Al2InGa3Sb6 (C2)

This crystal was modelled from InGaSb2 (C222; itself made from InSb by substitution) by replacing 66.7% of the In by Al in an ordered pattern.

Method
PBEsol: plane-wave DFT (VASP), gave the structure
SevenNet-0: machine-learned potential, relaxed for itself
r2SCAN: meta-GGA DFT (VASP), at the PBEsol geometry

Computing times, on virtual CPUs of a shared server
Method | k-points | One run
PBEsol (VASP) | 9×4×9 | 2.6 min on 6 CPUs
r2SCAN (VASP) | 9×4×9 | 4.1 min on 12 CPUs
SevenNet-0 | n/a | under 1 s on 1 CPU
One run is the wall time to compute the 12-atom cell from scratch, at fixed geometry with those k-points, plus any analysis of its bands, orbitals and charges, which differs between methods.

The density of states is a broadened average over interpolated bands, and can be 20% or more from the value at the Fermi level itself.

Structure
The crystal is monoclinic, C2 (No. 5), with a = 3.135 Å, b = 23.227 Å, c = 7.738 Å, β = 90.1°. Its sites are Ga 2a (0, 0.6636, 0), 2a (0, 0.3329, 0), 2b (0, 0.4992, 1/2); Al 2a (0, 0.0037, 0), 2b (0, 0.1670, 1/2); In 2b (0, 0.8339, 1/2); Sb 4c (0.246, 0.5833, 0.254), 4c (0.238, 0.2453, 0.243), 4c (0.234, 0.4212, 0.763).

Properties
Method | Formation energy (eV/atom) | Volume per atom (Å³) | Density of states within 0.4 eV of E_F (states/eV per atom)
PBEsol | 0.024 | 23.48 | 0.39
SevenNet-0 | 0.051 | 24.90 | n/a
r2SCAN | n/a | n/a | 0.35

It has no band gap in PBEsol. Local-orbital PBE in the program CP2K has no result, as its relaxation didn't settle in 14 steps.

Stability
At 0 K, SevenNet-0 finds it unstable, with imaginary vibration at the zone centre (down to 30i cm⁻¹). In PBEsol it is unstable against its elements.